Eu2Au2Pb (P4/mbm)

The starting structure is that of Y2Au2Sn (P42/mnm), with Y replaced by Eu, and Sn replaced by Pb.

VASP relaxed the atoms and the lattice in PBE+U, with PBE PAW potentials (Eu, Au, Pb_d), a 520 eV cutoff, Gaussian smearing of 0.1 eV, U = 6 eV on Eu f and 3×3×4 k-points along the computed cell's own vectors. The spins are collinear and spin–orbit coupling is left out, so no moment has an orbital part. An atom's moment is the part within a sphere round it, so the atoms' moments needn't add up to the cell's. In a test, a search of spin orders like the one below ended with antiparallel spins for three in four known antiferromagnets, and with parallel ones for seven in eight ferromagnets.

Computing times, on virtual CPUs of a shared Intel Xeon server
Method | k-points | Work | Runs | Total CPU time
PBE+U (VASP) | 3×3×4 | 1 cell of 20 atoms, relaxed | 6 | 49 h
A total includes any relaxation, mostly from another method's geometry, and further runs for band edges, spin states, other properties or references, whose cells and meshes can differ.

The PBE+U formation energy is against the pure elements, each relaxed by the same method, and has no fitted corrections. In a test on known compounds, such values lay typically 0.05 eV per atom from measured enthalpies, and over 0.18 in one case of ten. It doesn't show whether the crystal is stable against other compounds.

Net spin moment of the 20-atom cell: PBE+U gives 57.62 μB
Formation energy: PBE+U gives −0.691 eV/atom
Volume: PBE+U gives 28.34 Å³ per atom

In PBE+U the state given has parallel spins, and no gap or one of under 0.1 eV. Its spins started with sizes of 7 μB on Eu. The crystal was first relaxed from a start with parallel spins, and two other patterns of signs were then tried at that geometry. The first state is the one given. The nearest other had antiparallel spins that cancel, and lay 2 meV per atom of Eu above it. So small a difference leaves the true order open. The relaxation kept the symmetry of the atoms and their starting spins. Any distortions of under 0.02 Å were then averaged out. The crystal started in the space group P42/mnm and ended in P4/mbm.

The crystal is tetragonal, P4/mbm (No. 127), with a = 8.350 Å, c = 4.064 Å. These and the sites are of the conventional cell, and the computed one has 20 atoms.

Element | Site | Position | Spin moment in PBE+U (μB)
Eu | 4g | 0.1762, 0.3238, 0 | 6.75
Au | 4h | 0.3781, 0.1219, 1/2 | 0.00
Pb | 2b | 0, 0, 1/2 | 0.01